Relaxed structures: Si4CGe3

In Si4CGe3, one C atom in 4 was replaced by P or S. All runs used one cell of 32 atoms, in which the atoms and the lattice relaxed.

P substituting for C in Si4CGe3 (Amm2), 1 in 4, relaxed in PBEsol (GPAW):
{"group": "Imm2", "cell": {"a": 7.577, "b": 15.1, "c": 10.637}, "sites": [["C", "2a", 0, 0, 0.8746], ["C", "4d", 0, 0.2437, 0.8687], ["Ge", "4c", 0.2286, 0, 0.9905], ["Ge", "4c", 0.2477, 0, 0.5053], ["Ge", "4d", 0, 0.1268, 0.2493], ["Ge", "4d", 0, 0.3757, 0.2487], ["Ge", "8e", 0.2239, 0.2503, 0.9859], ["P", "2b", 0, 0.5, 0.868], ["Si", "2a", 0, 0, 0.3731], ["Si", "2b", 0, 0.5, 0.3772], ["Si", "4d", 0, 0.124, 0.7762], ["Si", "4d", 0, 0.2512, 0.3775], ["Si", "4d", 0, 0.3506, 0.7576], ["Si", "8e", 0.2417, 0.1289, 0.6307], ["Si", "8e", 0.2485, 0.3722, 0.6233]]}

S substituting for C in Si4CGe3 (Amm2), 1 in 4, relaxed in PBEsol (GPAW):
32
Lattice="-7.511 0 0 -3.7555 5.3325 7.5761 3.7555 5.3635 -7.5978" pbc="T T T"
Ge -1.823 5.231 -5.866
Ge 1.796 5.231 -5.866
Si -1.875 4.021 -3.808
Si 1.848 4.021 -3.808
Ge -0.013 8.017 -3.759
Si -3.769 8.47 -2.43
C -0.013 1.571 -2.097
Ge -5.447 5.506 -1.892
Ge -2.091 5.506 -1.892
Si -0.013 6.68 -1.856
C -3.769 6.694 -1.576
Si -0.013 2.625 -0.483
Si -5.467 9.23 -0.24
Si -2.07 9.23 -0.24
Ge -3.769 2.652 -0.059
Si -5.65 4.022 -0.048
Si -1.888 4.022 -0.048
Ge -0.013 8.106 -0.005
Si -3.769 7.587 0.255
S -7.524 1.3 1.396
Si -3.769 1.373 1.889
Ge -5.523 5.391 1.946
Ge -2.015 5.391 1.946
Si -7.524 6.695 1.864
C -3.769 6.601 2.02
Si -3.769 7.8 3.711
Ge -7.524 8 3.796
Si -9.35 3.985 3.892
Si -5.698 3.985 3.892
Ge -9.689 5.552 5.64
Ge -5.36 5.552 5.64
Si -7.524 6.578 5.658
